Relaxed structures: Ni2In

Hydrostatic pressure was applied to Ni2In. The atoms and the lattice relaxed at each pressure.

Ni2In (P63/mmc), at 8 GPa, relaxed in PBE (VASP):
{"group": "P6_3/mmc", "cell": {"a": 4.249, "c": 5.155}, "sites": [["In", "2c", "1/3", "2/3", 0.25], ["Ni", "2a", 0, 0, 0], ["Ni", "2d", "1/3", "2/3", 0.75]]}

Ni2In (P63/mmc), at 12 GPa, relaxed in PBE (VASP):
{"group": "P6_3/mmc", "cell": {"a": 4.22, "c": 5.112}, "sites": [["In", "2c", "1/3", "2/3", 0.25], ["Ni", "2a", 0, 0, 0], ["Ni", "2d", "1/3", "2/3", 0.75]]}

Ni2In (P63/mmc), at 16 GPa, relaxed in PBE (VASP):
{"group": "P6_3/mmc", "cell": {"a": 4.194, "c": 5.074}, "sites": [["In", "2c", "1/3", "2/3", 0.25], ["Ni", "2a", 0, 0, 0], ["Ni", "2d", "1/3", "2/3", 0.75]]}
